Relaxed structures: GaAs

Films of GaAs with (110) faces were cut to different thicknesses. Each has the bulk's composition, and bare surfaces. The in-plane lattice was held at the bulk's, and all atoms relaxed.

The (110) surface of GaAs (F-43m), 8.0 Å film, relaxed in PBEsol (GPAW):
8
Lattice="5.6897 0 0 0 4.0232 0 0 0 19.0355" pbc="T T F"
As 4.296 0 6.238
Ga 3.124 2.012 6.988
Ga 5.529 0 8.386
As 1.275 2.012 8.574
As 4.12 0 10.461
Ga 2.684 2.012 10.649
Ga 0.279 0 12.047
As 1.451 2.012 12.798

The (110) surface of GaAs (F-43m), 12.1 Å film, relaxed in PBEsol (GPAW):
12
Lattice="5.6897 0 0 0 4.0232 0 0 0 23.0591" pbc="T T F"
As 4.35 0 6.25
Ga 3.169 2.012 6.975
Ga 5.57 0 8.409
As 1.309 2.012 8.547
As 4.186 0 10.477
Ga 2.753 2.012 10.569
Ga 5.598 0 12.49
As 1.341 2.012 12.582
As 4.154 0 14.512
Ga 2.725 2.012 14.65
Ga 0.325 0 16.084
As 1.505 2.012 16.809

The (110) surface of GaAs (F-43m), 16.1 Å film, relaxed in PBEsol (GPAW):
16
Lattice="5.6897 0 0 0 4.0232 0 0 0 27.0828" pbc="T T F"
As 4.375 0 6.253
Ga 3.192 2.012 6.972
Ga 5.589 0 8.417
As 1.33 2.012 8.54
As 4.211 0 10.489
Ga 2.778 2.012 10.555
Ga 5.621 0 12.509
As 1.353 2.012 12.558
As 4.198 0 14.524
Ga 2.776 2.012 14.574
Ga 5.623 0 16.527
As 1.366 2.012 16.594
As 4.174 0 18.543
Ga 2.744 2.012 18.666
Ga 0.347 0 20.111
As 1.53 2.012 20.829
